Relaxed structures: Ge4SiC3

In Ge4SiC3, every Ge atom was replaced by Sn or Pb. Each began in the structure of Ge4SiC3, and the atoms and the lattice relaxed within its symmetry.

Ge4SiC3 (Pmm2), unstable to distortion according to a learned potential, relaxed in PBE:
{"group": "Pmm2", "cell": {"a": 3.397, "b": 3.464, "c": 10.06}, "sites": [["C", "1b", 0, 0.5, 0.9087], ["C", "1c", 0.5, 0, 0.1275], ["C", "1d", 0.5, 0.5, 0.2121], ["Ge", "1a", 0, 0, 0.0201], ["Ge", "1b", 0, 0.5, 0.3225], ["Ge", "1c", 0.5, 0, 0.6323], ["Ge", "1d", 0.5, 0.5, 0.7983], ["Si", "1a", 0, 0, 0.4786]]}

Sn4SiC3 (Pmm2), unstable to distortion according to a learned potential, relaxed in PBE:
{"group": "Pmm2", "cell": {"a": 2.94, "b": 3.576, "c": 14.611}, "sites": [["C", "1b", 0, 0.5, 0.8627], ["C", "1c", 0.5, 0, 0.0666], ["C", "1d", 0.5, 0.5, 0.8116], ["Si", "1a", 0, 0, 0.5374], ["Sn", "1a", 0, 0, 0.9615], ["Sn", "1b", 0, 0.5, 0.3915], ["Sn", "1c", 0.5, 0, 0.7092], ["Sn", "1d", 0.5, 0.5, 0.1595]]}
